Relaxed structures: MnTaSe3

Hydrostatic pressure was applied to MnTaSe3. The atoms and the lattice relaxed at each pressure.

MnTaSe3 (P21/m), at 1 GPa, spin-polarized, relaxed in rVV10:
{"group": "P2_1/m", "cell": {"a": 6.918, "b": 3.442, "c": 9.278, "beta": 109.77}, "sites": [["Mn", "2e", 0.1738, 0.75, 0.5173], ["Se", "2e", 0.0456, 0.25, 0.3185], ["Se", "2e", 0.23, 0.25, 0.0113], ["Se", "2e", 0.4424, 0.25, 0.6605], ["Ta", "2e", 0.3732, 0.75, 0.8627]]}

MnTaSe3 (P21/m), at 1 GPa, spin-polarized, relaxed in r2SCAN+rVV10 (doubtful: this method may have relaxed the cell to another structure than the given one):
{"group": "P2_1/m", "cell": {"a": 6.637, "b": 3.553, "c": 8.906, "beta": 103.76}, "sites": [["Mn", "2e", 0.2007, 0.75, 0.9865], ["Se", "2e", 0.0099, 0.25, 0.8086], ["Se", "2e", 0.2358, 0.25, 0.5119], ["Se", "2e", 0.4681, 0.25, 0.1606], ["Ta", "2e", 0.3804, 0.75, 0.3572]]}

MnTaSe3 (P21/m), at 2 GPa, spin-polarized, relaxed in rVV10:
{"group": "P2_1/m", "cell": {"a": 6.84, "b": 3.426, "c": 9.212, "beta": 109.35}, "sites": [["Mn", "2e", 0.1752, 0.75, 0.0167], ["Se", "2e", 0.0464, 0.25, 0.8176], ["Se", "2e", 0.2274, 0.25, 0.5118], ["Se", "2e", 0.4455, 0.25, 0.1592], ["Ta", "2e", 0.3735, 0.75, 0.362]]}

MnTaSe3 (P21/m), at 2 GPa, spin-polarized, relaxed in r2SCAN+rVV10 (doubtful: this method may have relaxed the cell to another structure than the given one):
{"group": "P2_1/m", "cell": {"a": 6.595, "b": 3.533, "c": 8.87, "beta": 103.72}, "sites": [["Mn", "2e", 0.2008, 0.75, 0.9873], ["Se", "2e", 0.0117, 0.25, 0.8081], ["Se", "2e", 0.2329, 0.25, 0.5123], ["Se", "2e", 0.4685, 0.25, 0.1603], ["Ta", "2e", 0.3809, 0.75, 0.3579]]}

MnTaSe3 (P21/m), at 4 GPa, spin-polarized, relaxed in rVV10:
{"group": "P2_1/m", "cell": {"a": 6.722, "b": 3.398, "c": 9.101, "beta": 108.7}, "sites": [["Mn", "2e", 0.323, 0.25, 0.4843], ["Se", "2e", 0.0499, 0.75, 0.343], ["Se", "2e", 0.2764, 0.75, 0.9873], ["Se", "2e", 0.4528, 0.75, 0.6839], ["Ta", "2e", 0.1259, 0.25, 0.1389]]}

MnTaSe3 (P21/m), at 4 GPa, spin-polarized, relaxed in r2SCAN+rVV10 (doubtful: this method may have relaxed the cell to another structure than the given one):
{"group": "P2_1/m", "cell": {"a": 6.525, "b": 3.494, "c": 8.81, "beta": 103.68}, "sites": [["Mn", "2e", 0.2991, 0.25, 0.5112], ["Se", "2e", 0.0301, 0.75, 0.3404], ["Se", "2e", 0.2717, 0.75, 0.9868], ["Se", "2e", 0.4856, 0.75, 0.6927], ["Ta", "2e", 0.1182, 0.25, 0.141]]}
